Relaxed structures: MgZn3O4

Biaxial strain was applied to MgZn3O4 in the (001) plane. Positive strain is tensile. Indices refer to the conventional cell of the ordered crystal (Cc). On the hexagonal axes of the simpler crystal in which Mg and Zn aren't told apart, (001) is of the type {10-10}. The atoms and the rest of the lattice relaxed, so that the only stress is the imposed one.

MgZn3O4 (Cc), relaxed in LDA (SIESTA):
{"group": "Cc", "cell": {"a": 10.218, "b": 6.41, "c": 5.579, "beta": 90.01}, "sites": [["Mg", "4a", 0.3797, 0.1288, 0.5836], ["O", "4a", 0.1829, 0.3729, 0.0824], ["O", "4a", 0.1875, 0.1256, 0.5822], ["O", "4a", 0.4349, 0.3791, 0.4114], ["O", "4a", 0.4351, 0.1242, 0.9176], ["Zn", "4a", 0.1259, 0.374, 0.4172], ["Zn", "4a", 0.126, 0.1209, 0.9121], ["Zn", "4a", 0.3751, 0.3736, 0.0806]]}

MgZn3O4 (Cc), -1% biaxial strain in the (001) plane, relaxed in r2SCAN (VASP):
{"group": "Cc", "cell": {"a": 10.273, "b": 6.425, "c": 5.694, "beta": 90.03}, "sites": [["Mg", "4a", 0.3687, 0.3736, 0.9159], ["O", "4a", 0.0599, 0.1247, 0.416], ["O", "4a", 0.0658, 0.3736, 0.9152], ["O", "4a", 0.3143, 0.1248, 0.0879], ["O", "4a", 0.3146, 0.377, 0.5869], ["Zn", "4a", 0.1217, 0.1219, 0.0893], ["Zn", "4a", 0.1222, 0.373, 0.5831], ["Zn", "4a", 0.3723, 0.1261, 0.4186]]}

MgZn3O4 (Cc), -1% biaxial strain in the (001) plane, relaxed in PBEsol (VASP):
{"group": "Cc", "cell": {"a": 10.284, "b": 6.421, "c": 5.694, "beta": 90.01}, "sites": [["Mg", "4a", 0.369, 0.373, 0.9156], ["O", "4a", 0.0606, 0.1251, 0.4157], ["O", "4a", 0.0655, 0.3736, 0.9157], ["O", "4a", 0.3141, 0.1239, 0.0886], ["O", "4a", 0.3142, 0.3768, 0.5861], ["Zn", "4a", 0.122, 0.1216, 0.0886], ["Zn", "4a", 0.1223, 0.3733, 0.5841], ["Zn", "4a", 0.3721, 0.1262, 0.4183]]}

MgZn3O4 (Cc), -1% biaxial strain in the (001) plane, relaxed in LDA (SIESTA):
{"group": "Cc", "cell": {"a": 10.118, "b": 6.346, "c": 5.648, "beta": 90.04}, "sites": [["Mg", "4a", 0.3811, 0.1287, 0.5847], ["O", "4a", 0.1814, 0.3725, 0.0849], ["O", "4a", 0.1875, 0.1254, 0.5849], ["O", "4a", 0.4339, 0.3793, 0.4087], ["O", "4a", 0.4345, 0.1244, 0.9153], ["Zn", "4a", 0.1266, 0.1203, 0.9106], ["Zn", "4a", 0.127, 0.3735, 0.4164], ["Zn", "4a", 0.3752, 0.3734, 0.0816]]}

MgZn3O4 (Cc), -2% biaxial strain in the (001) plane, relaxed in r2SCAN (VASP):
{"group": "Cc", "cell": {"a": 10.169, "b": 6.36, "c": 5.757, "beta": 90.05}, "sites": [["Mg", "4a", 0.3805, 0.1264, 0.5851], ["O", "4a", 0.1815, 0.3734, 0.087], ["O", "4a", 0.1878, 0.1251, 0.5862], ["O", "4a", 0.4328, 0.123, 0.9112], ["O", "4a", 0.4333, 0.3752, 0.41], ["Zn", "4a", 0.1269, 0.3735, 0.4152], ["Zn", "4a", 0.1276, 0.1215, 0.9096], ["Zn", "4a", 0.3767, 0.374, 0.0828]]}

MgZn3O4 (Cc), -2% biaxial strain in the (001) plane, relaxed in PBEsol (VASP):
{"group": "Cc", "cell": {"a": 10.181, "b": 6.356, "c": 5.758, "beta": 90.03}, "sites": [["Mg", "4a", 0.3678, 0.3731, 0.9145], ["O", "4a", 0.0609, 0.125, 0.4135], ["O", "4a", 0.0668, 0.3734, 0.9134], ["O", "4a", 0.3149, 0.3766, 0.5881], ["O", "4a", 0.315, 0.1237, 0.0909], ["Zn", "4a", 0.1212, 0.1213, 0.0902], ["Zn", "4a", 0.1214, 0.373, 0.5851], ["Zn", "4a", 0.3717, 0.1264, 0.4171]]}

MgZn3O4 (Cc), -2% biaxial strain in the (001) plane, relaxed in LDA (SIESTA):
{"group": "Cc", "cell": {"a": 10.016, "b": 6.281, "c": 5.718, "beta": 90.06}, "sites": [["Mg", "4a", 0.3827, 0.1285, 0.5859], ["O", "4a", 0.1798, 0.3723, 0.0873], ["O", "4a", 0.1873, 0.1251, 0.5874], ["O", "4a", 0.4328, 0.3794, 0.4062], ["O", "4a", 0.4338, 0.1248, 0.9133], ["Zn", "4a", 0.1274, 0.1198, 0.9089], ["Zn", "4a", 0.128, 0.373, 0.4155], ["Zn", "4a", 0.3754, 0.3734, 0.0827]]}

MgZn3O4 (Cc), -3% biaxial strain in the (001) plane, relaxed in r2SCAN (VASP):
{"group": "Cc", "cell": {"a": 10.066, "b": 6.295, "c": 5.822, "beta": 90.04}, "sites": [["Mg", "4a", 0.3818, 0.1264, 0.5862], ["O", "4a", 0.18, 0.3733, 0.0887], ["O", "4a", 0.1875, 0.1253, 0.5881], ["O", "4a", 0.4318, 0.1232, 0.9095], ["O", "4a", 0.4325, 0.3756, 0.4082], ["Zn", "4a", 0.1276, 0.3732, 0.4136], ["Zn", "4a", 0.1287, 0.1208, 0.908], ["Zn", "4a", 0.3771, 0.3739, 0.0848]]}

MgZn3O4 (Cc), -3% biaxial strain in the (001) plane, relaxed in PBEsol (VASP):
{"group": "Cc", "cell": {"a": 10.077, "b": 6.292, "c": 5.823, "beta": 90.05}, "sites": [["Mg", "4a", 0.3664, 0.373, 0.9134], ["O", "4a", 0.0611, 0.1249, 0.4114], ["O", "4a", 0.0683, 0.3731, 0.9113], ["O", "4a", 0.3158, 0.3764, 0.5898], ["O", "4a", 0.316, 0.1234, 0.0931], ["Zn", "4a", 0.1203, 0.1208, 0.092], ["Zn", "4a", 0.1205, 0.3727, 0.5862], ["Zn", "4a", 0.3714, 0.1265, 0.4158]]}

MgZn3O4 (Cc), -3% biaxial strain in the (001) plane, relaxed in LDA (SIESTA):
{"group": "Cc", "cell": {"a": 9.914, "b": 6.217, "c": 5.786, "beta": 90.08}, "sites": [["Mg", "4a", 0.3848, 0.1286, 0.587], ["O", "4a", 0.1775, 0.3718, 0.0895], ["O", "4a", 0.1877, 0.125, 0.5899], ["O", "4a", 0.4316, 0.3799, 0.4035], ["O", "4a", 0.4329, 0.1251, 0.9116], ["Zn", "4a", 0.1284, 0.1187, 0.9072], ["Zn", "4a", 0.1291, 0.3723, 0.4148], ["Zn", "4a", 0.3751, 0.3732, 0.0837]]}

MgZn3O4 (Cc), -3% biaxial strain in the (001) plane, other dimensions held, relaxed in r2SCAN (VASP):
{"group": "Cc", "cell": {"a": 10.066, "b": 6.295, "c": 5.632, "beta": 90.01}, "sites": [["Mg", "4a", 0.3677, 0.3731, 0.9156], ["O", "4a", 0.0595, 0.1255, 0.4152], ["O", "4a", 0.067, 0.3731, 0.914], ["O", "4a", 0.3146, 0.1244, 0.0888], ["O", "4a", 0.3157, 0.3774, 0.588], ["Zn", "4a", 0.1207, 0.121, 0.0903], ["Zn", "4a", 0.1221, 0.3736, 0.5838], ["Zn", "4a", 0.3724, 0.1263, 0.4172]]}

MgZn3O4 (Cc), -3% biaxial strain in the (001) plane, other dimensions held, relaxed in PBEsol (VASP):
{"group": "Cc", "cell": {"a": 10.077, "b": 6.292, "c": 5.631, "beta": 90.0}, "sites": [["Mg", "4a", 0.1192, 0.3723, 0.5848], ["O", "4a", 0.0663, 0.1229, 0.4102], ["O", "4a", 0.0665, 0.3773, 0.9128], ["O", "4a", 0.3114, 0.3745, 0.5855], ["O", "4a", 0.3186, 0.1272, 0.0854], ["Zn", "4a", 0.1243, 0.1271, 0.0825], ["Zn", "4a", 0.373, 0.3797, 0.9101], ["Zn", "4a", 0.3735, 0.1269, 0.4157]]}

MgZn3O4 (Cc), -3% biaxial strain in the (001) plane, other dimensions held, relaxed in LDA (SIESTA):
{"group": "Cc", "cell": {"a": 9.914, "b": 6.217, "c": 5.578, "beta": 90.01}, "sites": [["Mg", "4a", 0.3845, 0.131, 0.5849], ["O", "4a", 0.178, 0.3698, 0.0858], ["O", "4a", 0.1902, 0.1269, 0.5864], ["O", "4a", 0.4332, 0.3825, 0.4067], ["O", "4a", 0.4338, 0.1234, 0.915], ["Zn", "4a", 0.1273, 0.1158, 0.9084], ["Zn", "4a", 0.1275, 0.3735, 0.4176], ["Zn", "4a", 0.3727, 0.3713, 0.0823]]}
